Crystal record: Ba2MnReSb4 (I-4m2)

The starting structure is that of BaMnSb2 (I4/mmm), with 1/2 of the Mn replaced by Re in one ordered arrangement.

Method
Structure relaxed by PBE in the program VASP. Relaxed separately: the machine-learned potential SevenNet-0.

Computing times, on virtual CPUs of a shared server
Method | k-points | One run
PBE (VASP) | 9×9×9 | 2.9 min on 12 CPUs
SevenNet-0 | n/a | under 1 s on 1 CPU
One run is the wall time to compute the 8-atom cell from scratch, at fixed geometry with those k-points, plus any analysis of its bands, orbitals and charges, which differs between methods.

The density of states is a broadened average over interpolated bands, and can be 20% or more from the value at the Fermi level itself. The formation energy's elemental references include antiferromagnetic fcc Mn. The spins were started parallel, and another order may lie lower.

Properties
Method | Formation energy (eV/atom) | Spin moment per atom (μB) | Volume per atom (Å³) | Density of states at E_F (states/eV per atom)
PBE | −0.328 | 0.33 | 29.39 | 0.56
SevenNet-0 | −0.373 | n/a | 30.04 | n/a

It has no band gap in PBE, and the states at the Fermi level are mainly Re d and Mn d.

Stability
At 0 K, SevenNet-0 finds it unstable, with imaginary vibration at the zone centre (down to 37i cm⁻¹).

Structure
The crystal is tetragonal, I-4m2 (No. 119), with a = 4.338 Å, c = 24.990 Å. Its sites are Mn 2d (1/2, 0, 1/4); Sb 4e (0, 0, 0.3137), 4f (0, 1/2, 0.0008); Ba 4e (0, 0, 0.1142); Re 2c (0, 1/2, 1/4).